Computed properties of P4O4SeTe (C2/m)

P4O4SeTe was modelled from Bi4O4SeTe (C2/m; itself made from Bi2O2Se by substitution) by replacing Bi by Sb, then replacing Sb by P.

Method
We optimised the atoms and lattice with plane-wave PBE+D3(BJ) in GPAW, keeping the symmetry.

Computing times, on virtual CPUs of a shared server
Method | k-points | One run
PBE+D3(BJ) (GPAW) | 11×11×5 | 9.5 min on 8 CPUs
One run is the wall time to compute the 10-atom cell from scratch, at fixed geometry with those k-points, plus any analysis of its bands, orbitals and charges, which differs between methods.

An atom moved by 1.1 Å as the cell relaxed, so its bonds may not be those that it was built with. The cell's proportions changed by 46% as it relaxed. A machine-learned potential finds that this structure, once disturbed, distorts and gains at least 139 meV per atom. Spin-orbit coupling is left out of the properties listed below, though the crystal holds Te. The formation energy's elemental references include orthorhombic P.

Properties
Property | PBE+D3(BJ)
Band gap (eV) | 0.06
Formation energy (eV/atom) | −0.577
Volume per atom (Å³) | 19.31

Structure
{"space_group": "C2/m (No. 12)", "abc_angstrom": [14.715, 3.813, 8.161], "angles": [90, 122.48, 90], "sites": [["O", "4i", 0.7327, 0, 0.1189], ["O", "4i", 0.2859, 0, 0.4107], ["Se", "2c", 0, 0, 0.5], ["Te", "2a", 0, 0, 0], ["P", "4i", 0.3803, 0, 0.0516], ["P", "4i", 0.4018, 0, 0.5675]]}

Te has 4 P at 2.78 Å.